Relaxed structures: SiC

In SiC, one Si atom in 20 (site 2 of 5) was replaced by Al, Mo or Sb. All runs used one cell of 40 atoms, in which the atoms and the lattice relaxed.

Al substituting for Si (site 2 of 5) in SiC (P3m1), 1 in 20, relaxed in PBEsol (GPAW):
{"group": "P3m1", "cell": {"a": 6.18, "c": 12.686}, "sites": [["Al", "1a", 0, 0, 0.8025], ["C", "1a", 0, 0, 0.5493], ["C", "1a", 0, 0, 0.9577], ["C", "1b", "1/3", "2/3", 0.3506], ["C", "1c", "2/3", "1/3", 0.1498], ["C", "1c", "2/3", "1/3", 0.7495], ["C", "3d", 0.0004, 0.5002, 0.9505], ["C", "3d", 0.1676, 0.3352, 0.1512], ["C", "3d", 0.1732, 0.3464, 0.7467], ["C", "3d", 0.3334, 0.1667, 0.3494], ["C", "3d", 0.5006, 0.0012, 0.5481], ["Si", "1a", 0, 0, 0.3994], ["Si", "1b", "1/3", "2/3", 0.2015], ["Si", "1c", "2/3", "1/3", 0.0001], ["Si", "1c", "2/3", "1/3", 0.5994], ["Si", "3d", 0.0014, 0.5007, 0.8005], ["Si", "3d", 0.1662, 0.3324, 0.0018], ["Si", "3d", 0.1678, 0.3355, 0.5995], ["Si", "3d", 0.3332, 0.1666, 0.1999], ["Si", "3d", 0.5002, 0.0005, 0.3992]]}

Mo substituting for Si (site 2 of 5) in SiC (P3m1), 1 in 20, spin-polarized, relaxed in PBEsol (GPAW):
{"group": "P3m1", "cell": {"a": 6.2, "c": 12.687}, "sites": [["C", "1a", 0, 0, 0.5498], ["C", "1a", 0, 0, 0.9608], ["C", "1b", "1/3", "2/3", 0.3511], ["C", "1c", "2/3", "1/3", 0.1502], ["C", "1c", "2/3", "1/3", 0.7501], ["C", "3d", 0.0005, 0.5002, 0.951], ["C", "3d", 0.1677, 0.3354, 0.1518], ["C", "3d", 0.1743, 0.3486, 0.7457], ["C", "3d", 0.3333, 0.1666, 0.3495], ["C", "3d", 0.5008, 0.0017, 0.5481], ["Mo", "1a", 0, 0, 0.8007], ["Si", "1a", 0, 0, 0.3989], ["Si", "1b", "1/3", "2/3", 0.202], ["Si", "1c", "2/3", "1/3", 0.0008], ["Si", "1c", "2/3", "1/3", 0.5992], ["Si", "3d", 0.1676, 0.3352, 0.0025], ["Si", "3d", 0.1682, 0.3365, 0.597], ["Si", "3d", 0.3333, 0.1666, 0.1999], ["Si", "3d", 0.5004, 0.0008, 0.3988], ["Si", "3d", 0.5008, 0.0016, 0.8012]]}

Sb substituting for Si (site 2 of 5) in SiC (P3m1), 1 in 20, relaxed in PBEsol (GPAW):
{"group": "P3m1", "cell": {"a": 6.218, "c": 12.696}, "sites": [["C", "1a", 0, 0, 0.5501], ["C", "1a", 0, 0, 0.965], ["C", "1b", "1/3", "2/3", 0.3516], ["C", "1c", "2/3", "1/3", 0.1505], ["C", "1c", "2/3", "1/3", 0.7494], ["C", "3d", 0.0003, 0.5001, 0.9505], ["C", "3d", 0.1678, 0.3355, 0.1529], ["C", "3d", 0.1782, 0.3565, 0.7444], ["C", "3d", 0.3331, 0.1666, 0.3499], ["C", "3d", 0.5009, 0.0017, 0.5475], ["Sb", "1a", 0, 0, 0.8017], ["Si", "1a", 0, 0, 0.3983], ["Si", "1b", "1/3", "2/3", 0.2035], ["Si", "1c", "2/3", "1/3", 0.002], ["Si", "1c", "2/3", "1/3", 0.5969], ["Si", "3d", 0.1687, 0.3374, 0.5935], ["Si", "3d", 0.1699, 0.3399, 0.0058], ["Si", "3d", 0.3337, 0.1669, 0.2011], ["Si", "3d", 0.5003, 0.0005, 0.8004], ["Si", "3d", 0.5005, 0.001, 0.3978]]}
